Crystal record: CrCoSe2 (P-4m2)

CrCoSe2 was derived from VCoSe2 (P-4m2) by replacing V by Cr.

Method
Our DFT code relaxed the cell in r2SCAN+rVV10, with our DFT code's soft PAW datasets, plane waves to 500 eV, Gaussian smearing of 0.1 eV. That geometry also served for r2SCAN+SOC (VASP) and r2SCAN (VASP).

Computing times, on virtual CPUs of a shared AMD EPYC server
Method | k-points | One run
r2SCAN+rVV10 (our DFT code) | 9×9×6 | 85 s on 1 CPU
r2SCAN+SOC (VASP) | 9×9×6 | not given
r2SCAN (VASP) | 9×9×6 | not given
MS-PBEl (VASP) | 9×9×6 | not given
PBEsol+DMFT (w2dynamics) | 12×12×8 | not given
One run is the wall time to compute the 4-atom cell from scratch, at fixed geometry with those k-points, plus any analysis of its bands, orbitals and charges, which differs between methods. DMFT's k-points and times are for primitive cells, which can have fewer atoms, and one run covers its bands and all the iterations of its loop.

r2SCAN+rVV10: This metal's shear constants change too much with the k-mesh or smearing to give. r2SCAN+rVV10 tends to overstate a metal's moments. The Fermi velocity is from interpolated bands, which at times puts it 10 to 20% too low. The density of states is a broadened average over interpolated bands, and can be 20% or more from the value at the Fermi level itself. Bulk CrCoSe2 was computed with parallel spins. At its relaxed geometry under rVV10, the lower of two antiparallel starts ends within 15 meV per magnetic atom, so the true order is left open. That test may not hold for r2SCAN+rVV10, which finds much larger moments.

Structure
The crystal is tetragonal, P-4m2 (No. 115), with a = 3.862 Å, c = 5.561 Å. Its sites are Cr 1b (1/2, 1/2, 0); Co 1a (0, 0, 0); Se 2g (0, 1/2, 0.259).

Properties
Property | Method and value
Spin moment per atom (μB) | r2SCAN+SOC gives 1.06, r2SCAN gives 1.06
Density of states at E_F (states/eV per atom) | r2SCAN+SOC gives 1.04, r2SCAN gives 1.03
Mean Fermi velocity (10⁵ m/s) | r2SCAN gives 2.5

Local-orbital PBEsol in the program CP2K has no result, as it failed a test of convergence. The hybrid HISS in our DFT code has no result, as its electronic state failed the program's own checks. Dynamical mean-field theory (PBEsol+DMFT in w2dynamics; U = 7.3 eV and J = 0.88 eV on Co d; U = 4.5 eV and J = 0.7 eV on Cr d; a static U of 3 eV on Se p) describes the paramagnet at 600 K. Such results depend on U and J, and some true Mott insulators stay metals. The paramagnet is a bad metal, in which d electrons of Cr scatter too strongly to form quasiparticles, so it has no mass enhancement. It has unscreened d moments of up to 2.3 μB.

Stability
At 0 K, rVV10 in our DFT code finds no imaginary vibration at the zone centre.